Relaxed structures: BiSbTe3

One point defect at a time was put into a sheet of BiSbTe3: Sb vacancy; Bi-on-Sb antisite; Te vacancy (next to 1 Bi and 2 Sb). The perfect cell has 20 atoms. Its lattice was held, and the atoms relaxed.

A neutral Sb vacancy in a sheet of BiSbTe3, 20-atom cell, spin-polarized, relaxed in PBEsol (GPAW) (doubtful: the cell, or its vacuum, may be too small for this result):
19
Lattice="0 -8.5551 0 7.4308 4.2775 0 0 0 20.469" pbc="T T F"
Te 2.354 -6.345 6.515
Te 2.354 -2.21 6.515
Te 6.21 0 6.511
Te 6.178 -4.278 6.575
Bi 3.611 0 8.114
Sb 7.408 -2.113 8.211
Sb 7.408 2.113 8.211
Bi 3.672 -4.278 8.453
Te 1.089 -4.278 10.207
Te 4.973 -2.038 10.225
Te 1.152 0 10.171
Te 4.973 2.038 10.225
Sb 6.039 -4.278 11.984
Bi 2.568 -6.543 12.256
Bi 2.568 -2.012 12.256
Te 4.09 0 13.737
Te 3.774 -4.278 13.902
Te 0.132 -7.181 14.163
Te 0.132 -1.374 14.163

A neutral Bi-on-Sb antisite in a sheet of BiSbTe3, 20-atom cell, relaxed in PBEsol (GPAW):
20
Lattice="0 -8.5551 0 7.4308 4.2775 0 0 0 20.469" pbc="T T F"
Te 2.409 -6.429 6.502
Te 6.264 -4.278 6.516
Te 2.409 -2.126 6.502
Te 6.251 0 6.535
Sb 0.016 -6.414 8.199
Bi 3.706 -4.278 8.211
Sb 0.016 -2.142 8.199
Bi 3.708 0 8.282
Te 1.214 -4.278 10.184
Te 4.997 -2.161 10.238
Te 1.189 0 10.211
Te 4.997 2.161 10.238
Bi 2.49 -6.425 12.204
Bi 2.49 -2.13 12.204
Sb 6.196 -4.278 12.293
Bi 6.186 0 12.274
Te 3.784 -4.278 13.957
Te 7.416 -2.203 13.976
Te 3.707 0 13.988
Te 7.416 2.203 13.976

A neutral Te vacancy (next to 1 Bi and 2 Sb) in a sheet of BiSbTe3, 20-atom cell, relaxed in PBEsol (GPAW):
19
Lattice="0 -8.5551 0 7.4308 4.2775 0 0 0 20.469" pbc="T T F"
Te 2.412 -6.416 6.538
Te 6.264 -4.337 6.543
Te 2.362 -2.139 6.533
Te 6.264 0.059 6.543
Sb 7.428 -2.139 8.147
Bi 3.715 -4.261 8.247
Bi 3.715 -0.016 8.247
Sb 0.006 -2.139 8.293
Te 1.195 -4.315 10.199
Te 1.195 0.037 10.199
Te 4.978 2.139 10.257
Te 4.996 -2.139 10.374
Bi 2.442 -2.139 12.133
Sb 6.24 -4.368 12.245
Sb 6.24 0.091 12.245
Bi 2.493 -6.416 12.287
Te 3.817 -4.241 13.903
Te 7.327 -2.139 13.879
Te 3.817 -0.037 13.903
